Relaxed structures: SrLuCuSe3

In SrLuCuSe3, a fraction x of the Se atoms was replaced by S. Every composition used one cell of 12 atoms with 6 of these sites, and the atoms and the lattice relaxed.

SrLuCuSe3 (Cmcm), relaxed in r2SCAN+SOC:
{"group": "Cmcm", "cell": {"a": 4.043, "b": 13.523, "c": 10.423}, "sites": [["Cu", "4c", 0, 0.4712, 0.25], ["Lu", "4a", 0, 0, 0], ["Se", "4c", 0, 0.077, 0.25], ["Se", "8f", 0, 0.3633, 0.0628], ["Sr", "4c", 0, 0.2486, 0.75]]}

SrLuCuSe3 (Cmcm), relaxed in HSE03:
{"group": "Cmcm", "cell": {"a": 4.063, "b": 13.55, "c": 10.473}, "sites": [["Cu", "4c", 0, 0.4723, 0.25], ["Lu", "4a", 0, 0, 0], ["Se", "4c", 0, 0.0785, 0.25], ["Se", "8f", 0, 0.3632, 0.0627], ["Sr", "4c", 0, 0.2477, 0.75]]}

SrLuCuSe2S (Cmc21), relaxed in PBEsol:
{"group": "Cmc2_1", "cell": {"a": 3.933, "b": 13.204, "c": 10.251}, "sites": [["Cu", "4a", 0, 0.4715, 0.2507], ["Lu", "4a", 0, 0.0004, 0.0044], ["S", "4a", 0, 0.3728, 0.068], ["Se", "4a", 0, 0.0814, 0.2553], ["Se", "4a", 0, 0.3573, 0.4371], ["Sr", "4a", 0, 0.2423, 0.7345]]}

SrLuCuSe2S (Cmc21), relaxed in r2SCAN:
{"group": "Cmc2_1", "cell": {"a": 3.981, "b": 13.385, "c": 10.384}, "sites": [["Cu", "4a", 0, 0.4715, 0.2508], ["Lu", "4a", 0, 0, 0.0041], ["S", "4a", 0, 0.3741, 0.069], ["Se", "4a", 0, 0.0805, 0.2548], ["Se", "4a", 0, 0.3594, 0.4367], ["Sr", "4a", 0, 0.243, 0.7346]]}

Sr2Lu2Cu2Se3S3 (Cm), relaxed in PBEsol:
{"group": "Cm", "cell": {"a": 13.084, "b": 3.912, "c": 10.116, "beta": 91.17}, "sites": [["Cu", "2a", 0.0236, 0.5, 0.2509], ["Cu", "2a", 0.4684, 0, 0.7487], ["Lu", "2a", 0.0005, 0, 0.0087], ["Lu", "2a", 0.4981, 0.5, 0.4987], ["S", "2a", 0.1299, 0.5, 0.074], ["S", "2a", 0.3686, 0, 0.5598], ["S", "2a", 0.4245, 0.5, 0.2519], ["Se", "2a", 0.0788, 0, 0.7558], ["Se", "2a", 0.1428, 0.5, 0.4388], ["Se", "2a", 0.3561, 0, 0.9375], ["Sr", "2a", 0.2535, 0, 0.2436], ["Sr", "2a", 0.2552, 0.5, 0.7314]]}

Sr2Lu2Cu2Se3S3 (Cm), relaxed in r2SCAN+SOC:
{"group": "Cm", "cell": {"a": 13.27, "b": 3.96, "c": 10.237, "beta": 91.05}, "sites": [["Cu", "2a", 0.0237, 0.5, 0.2509], ["Cu", "2a", 0.4685, 0, 0.7489], ["Lu", "2a", 0.0007, 0, 0.0086], ["Lu", "2a", 0.4981, 0.5, 0.4986], ["S", "2a", 0.1282, 0.5, 0.0741], ["S", "2a", 0.3705, 0, 0.5608], ["S", "2a", 0.4251, 0.5, 0.2522], ["Se", "2a", 0.0779, 0, 0.7555], ["Se", "2a", 0.1409, 0.5, 0.4383], ["Se", "2a", 0.3581, 0, 0.9375], ["Sr", "2a", 0.2535, 0, 0.2428], ["Sr", "2a", 0.2546, 0.5, 0.7318]]}

Sr2Lu2Cu2Se3S3 (Cm), relaxed in HSE03:
{"group": "Cm", "cell": {"a": 13.299, "b": 3.98, "c": 10.287, "beta": 91.19}, "sites": [["Cu", "2a", 0.0228, 0.5, 0.2515], ["Cu", "2a", 0.47, 0, 0.7495], ["Lu", "2a", 0.0006, 0, 0.0085], ["Lu", "2a", 0.498, 0.5, 0.4984], ["S", "2a", 0.128, 0.5, 0.0746], ["S", "2a", 0.3706, 0, 0.5604], ["S", "2a", 0.4232, 0.5, 0.2519], ["Se", "2a", 0.0796, 0, 0.7555], ["Se", "2a", 0.1411, 0.5, 0.4388], ["Se", "2a", 0.3581, 0, 0.9372], ["Sr", "2a", 0.2526, 0, 0.2429], ["Sr", "2a", 0.2555, 0.5, 0.7308]]}

Sr2Lu2Cu2SeS5 (Cm), relaxed in PBEsol:
{"group": "Cm", "cell": {"a": 12.88, "b": 3.865, "c": 9.936, "beta": 91.35}, "sites": [["Cu", "2a", 0.0279, 0.5, 0.2524], ["Cu", "2a", 0.4728, 0, 0.7479], ["Lu", "2a", 0.0012, 0, 0.5001], ["Lu", "2a", 0.0038, 0, 0.0026], ["S", "2a", 0.0742, 0, 0.7523], ["S", "2a", 0.136, 0.5, 0.0727], ["S", "2a", 0.1367, 0.5, 0.4401], ["S", "2a", 0.366, 0, 0.5582], ["S", "2a", 0.4263, 0.5, 0.2497], ["Se", "2a", 0.3556, 0, 0.9353], ["Sr", "2a", 0.2458, 0.5, 0.7305], ["Sr", "2a", 0.2536, 0, 0.2582]]}

Sr2Lu2Cu2SeS5 (Cm), relaxed in r2SCAN:
{"group": "Cm", "cell": {"a": 13.067, "b": 3.914, "c": 10.058, "beta": 91.33}, "sites": [["Cu", "2a", 0.028, 0.5, 0.2526], ["Cu", "2a", 0.4728, 0, 0.7477], ["Lu", "2a", 0.0012, 0, 0.5002], ["Lu", "2a", 0.0036, 0, 0.0026], ["S", "2a", 0.0737, 0, 0.7522], ["S", "2a", 0.1339, 0.5, 0.073], ["S", "2a", 0.1352, 0.5, 0.44], ["S", "2a", 0.3676, 0, 0.5586], ["S", "2a", 0.427, 0.5, 0.2502], ["Se", "2a", 0.3576, 0, 0.9346], ["Sr", "2a", 0.2458, 0.5, 0.7307], ["Sr", "2a", 0.2537, 0, 0.2575]]}

SrLuCuS3 (Cmcm), relaxed in HSE06:
{"group": "Cmcm", "cell": {"a": 3.906, "b": 12.997, "c": 10.051}, "sites": [["Cu", "4c", 0, 0.4729, 0.25], ["Lu", "4a", 0, 0, 0], ["S", "4c", 0, 0.0765, 0.25], ["S", "8f", 0, 0.3655, 0.0647], ["Sr", "4c", 0, 0.2506, 0.75]]}

SrLuCuS3 (Cmcm), relaxed in r2SCAN+SOC:
{"group": "Cmcm", "cell": {"a": 3.887, "b": 12.978, "c": 10.004}, "sites": [["Cu", "4c", 0, 0.4717, 0.25], ["Lu", "4a", 0, 0, 0], ["S", "4c", 0, 0.0744, 0.25], ["S", "8f", 0, 0.3654, 0.0647], ["Sr", "4c", 0, 0.2518, 0.75]]}

SrLuCuS3 (Cmcm), relaxed in HSE03:
{"group": "Cmcm", "cell": {"a": 3.907, "b": 13.003, "c": 10.055}, "sites": [["Cu", "4c", 0, 0.4729, 0.25], ["Lu", "4a", 0, 0, 0], ["S", "4c", 0, 0.0764, 0.25], ["S", "8f", 0, 0.3655, 0.0647], ["Sr", "4c", 0, 0.2507, 0.75]]}
